Relaxed structures: WMo3Se8

One point defect at a time was put into WMo3Se8: Mo vacancy (site 1 of 2); Mo vacancy (site 2 of 2); F interstitial. The perfect cell has 36 atoms. Its lattice was held, and the atoms relaxed.

A neutral Mo vacancy (site 1 of 2) in WMo3Se8 (P-6m2), 36-atom cell, spin-polarized, relaxed in PBE+D3(BJ) (VASP):
{"group": "P-62m", "cell": {"a": 5.68, "c": 25.501}, "sites": [["Mo", "2c", "1/3", "2/3", 0], ["Mo", "6i", 0, 0.666, 0.2496], ["Se", "2e", 0, 0, 0.184], ["Se", "2e", 0, 0, 0.3152], ["Se", "4h", "1/3", "2/3", 0.1837], ["Se", "4h", "1/3", "2/3", 0.3153], ["Se", "6i", 0, 0.6667, 0.4338], ["Se", "6i", 0, 0.6697, 0.0649], ["W", "1b", 0, 0, 0.5], ["W", "2d", "1/3", "2/3", 0.5]]}

A neutral Mo vacancy (site 2 of 2) in WMo3Se8 (P-6m2), 36-atom cell, spin-polarized, relaxed in PBE+D3(BJ) (VASP):
{"group": "P31m", "cell": {"a": 5.68, "c": 25.501}, "sites": [["Mo", "1a", 0, 0, 0.2498], ["Mo", "2b", "1/3", "2/3", 0.2498], ["Mo", "2b", "1/3", "2/3", 0.7508], ["Mo", "3c", 0, 0.334, 0.9995], ["Se", "1a", 0, 0, 0.0651], ["Se", "1a", 0, 0, 0.4341], ["Se", "1a", 0, 0, 0.5661], ["Se", "1a", 0, 0, 0.934], ["Se", "2b", "1/3", "2/3", 0.0653], ["Se", "2b", "1/3", "2/3", 0.4339], ["Se", "2b", "1/3", "2/3", 0.5664], ["Se", "2b", "1/3", "2/3", 0.9337], ["Se", "3c", 0, 0.33, 0.8154], ["Se", "3c", 0, 0.3302, 0.6858], ["Se", "3c", 0, 0.3333, 0.3154], ["Se", "3c", 0, 0.3333, 0.184], ["W", "3c", 0, 0.334, 0.5001]]}

A neutral F interstitial in WMo3Se8 (P-6m2), 36-atom cell, spin-polarized, relaxed in PBE+D3(BJ) (VASP):
37
Lattice="0 5.6799 0 -4.919 -2.84 0 0 0 25.5015" pbc="T T T"
Se -1.904 4.492 1.442
Se -3.501 1.666 1.481
Se -0.235 1.677 1.508
Se -0.512 4.883 4.03
Se -3.599 3.367 4.611
Se -2.92 0.389 4.899
F -1.074 2.899 5.905
Mo -4.222 -0.953 6.641
Mo -1.154 -0.549 6.608
Mo -2.956 2.035 6.708
Se -4.504 1.103 8.289
Se -1.129 1.171 8.304
Se -2.689 4.012 8.335
Se -4.612 -0.859 11.204
Se -2.979 1.979 11.199
Se -1.334 4.825 11.21
W -4.619 1.031 12.885
W -1.343 1.034 12.885
W -2.981 3.87 12.884
Se -4.624 -0.865 14.565
Se -2.986 1.976 14.566
Se -1.346 4.816 14.565
Se -1.681 0.838 17.451
Se -3.321 3.678 17.451
Se -0.041 3.678 17.451
Mo -3.326 1.781 19.117
Mo -0.047 1.781 19.118
Mo -1.687 4.621 19.117
Se -1.693 0.831 20.786
Se -3.332 3.671 20.787
Se -0.053 3.671 20.786
Se -3.504 1.666 23.642
Se -0.231 1.678 23.636
Se -1.867 4.512 23.649
Mo -1.86 0.731 25.316
Mo -3.532 3.558 25.302
Mo -0.225 3.557 25.316
